Relaxed structures: MoCo2

Biaxial strain was applied to MoCo2 in the (001) plane. Positive strain is tensile. The atoms and the rest of the lattice relaxed, so that the only stress is the imposed one.

MoCo2 (Fd-3m), -2.4% biaxial strain in the (001) plane, spin-polarized, relaxed in PBEsol (GPAW):
{"group": "I4_1/amd", "origin": 2, "cell": {"a": 4.516, "c": 6.689}, "sites": [["Co", "8d", 0, 0, 0.5], ["Mo", "4a", 0, 0.25, 0.875]]}

MoCo2 (Fd-3m), -1.2% biaxial strain in the (001) plane, spin-polarized, relaxed in PBEsol (GPAW):
{"group": "I4_1/amd", "origin": 2, "cell": {"a": 4.572, "c": 6.615}, "sites": [["Co", "8d", 0, 0, 0.5], ["Mo", "4a", 0, 0.25, 0.875]]}

MoCo2 (Fd-3m), +1.2% biaxial strain in the (001) plane, spin-polarized, relaxed in PBEsol (GPAW):
{"group": "I4_1/amd", "origin": 2, "cell": {"a": 4.683, "c": 6.48}, "sites": [["Co", "8d", 0, 0, 0.5], ["Mo", "4a", 0, 0.25, 0.875]]}

MoCo2 (Fd-3m), +2.4% biaxial strain in the (001) plane, spin-polarized, relaxed in PBEsol (GPAW):
{"group": "I4_1/amd", "origin": 2, "cell": {"a": 4.739, "c": 6.42}, "sites": [["Co", "8d", 0, 0, 0.5], ["Mo", "4a", 0, 0.25, 0.875]]}

MoCo2 (Fd-3m), +2.4% biaxial strain in the (001) plane, other dimensions held, spin-polarized, relaxed in PBEsol (GPAW):
{"group": "I4_1/amd", "origin": 2, "cell": {"a": 4.739, "c": 6.544}, "sites": [["Co", "8d", 0, 0, 0.5], ["Mo", "4a", 0, 0.25, 0.875]]}
